Magnetic moments of Bi2SbNi3O9 (C2/m)

The starting structure is that of BiFeO3 (C2/m), with Fe replaced by Ni, and the Bi on one of its sites replaced by Sb.

VASP relaxed the atoms and the lattice in PBE+U, with PBE PAW potentials (O, Ni_pv, Sb, Bi), a 520 eV cutoff, Gaussian smearing of 0.05 eV, U = 6.2 eV on Ni d and 3×3×4 k-points along the computed cell's own vectors. r2SCAN was run once at that geometry, with no U, from the same starting spins. The spins are collinear and spin–orbit coupling is left out, so no moment has an orbital part. An atom's moment is the part within a sphere round it, so the atoms' moments needn't add up to the cell's. In a test, such moments on V to Ni lay typically 0.2 to 0.4 μB from measured ordered moments. In a test, a search of spin orders like the one below ended with antiparallel spins for three in four known antiferromagnets, and with parallel ones for seven in eight ferromagnets.

Computing times, on virtual CPUs of a shared server
Method | k-points | Work | Runs | Total CPU time
PBE+U (VASP) | 3×3×4 | 1 cell of 30 atoms, relaxed | 10 | 13 h
r2SCAN (VASP) | 3×3×4 | 1 cell of 30 atoms, fixed geometry | 1 | 2 h
A total includes any relaxation, mostly from another method's geometry, and further runs for band edges, spin states, other properties or references, whose cells and meshes can differ.

In a metal, r2SCAN tends to overstate moments. The PBE+U formation energy is against the pure elements, each relaxed by the same method but with no U on Ni. It includes the fitted corrections of Wang et al. (2021) that the Materials Project uses: −0.687 eV for each O and −2.541 eV for each Ni. In a test on known compounds, such values lay typically 0.05 eV per atom from measured enthalpies, and over 0.18 in one case of ten. It doesn't show whether the crystal is stable against other compounds.

Net spin moment of the 30-atom cell: PBE+U gives 10.05 μB, r2SCAN gives 10.00 μB
Formation energy: PBE+U gives −1.363 eV/atom
Volume: PBE+U gives 12.67 Å³ per atom

In PBE+U the state given has parallel spins, and no gap or one of under 0.1 eV. Its spins started with sizes of 3 μB on Ni. The crystal was first relaxed from a start with parallel spins, and two other patterns of signs were then tried at that geometry. The first state is the one given. The nearest other had antiparallel spins that don't cancel, with a net moment of 6.03 μB for this cell, and lay 3 meV per atom of Ni above it. So small a difference leaves the true order open. The relaxation kept the symmetry of the atoms and their starting spins. Any distortions of under 0.02 Å were then averaged out.

The crystal is monoclinic, C2/m (No. 12), with a = 17.524 Å, b = 7.996 Å, c = 5.685 Å, β = 107.4°. These and the sites are of the conventional cell, and the computed one has 30 atoms.

Element | Site | Position | Spin moment in PBE+U (μB) | Spin moment in r2SCAN (μB)
O | 4i | 0.3634, 0, 0.1033 | 0.04 | 0.07
O | 4g | 0, 0.3144, 0 | −0.02 | 0.04
O | 8j | 0.1884, 0.1932, 0.1091 | 0.04 | 0.08
O | 8j | 0.1504, 0.2148, 0.5732 | −0.09 | 0.00
O | 4h | 0, 0.3310, 1/2 | 0.00 | 0.06
O | 4i | 0.0551, 0, 0.7310 | −0.01 | 0.08
O | 4i | 0.2748, 0, 0.4884 | −0.03 | 0.04
Ni | 4f | 1/4, 1/4, 1/2 | 1.62 | 1.34
Ni | 8j | 0.4122, 0.2519, 0.1841 | 1.76 | 1.56
Sb | 4i | 0.2559, 0, 0.1280 | 0.01 | 0.01
Bi | 4i | 0.5690, 0, 0.3110 | 0.00 | 0.00
Bi | 4i | 0.0830, 0, 0.3713 | −0.01 | 0.01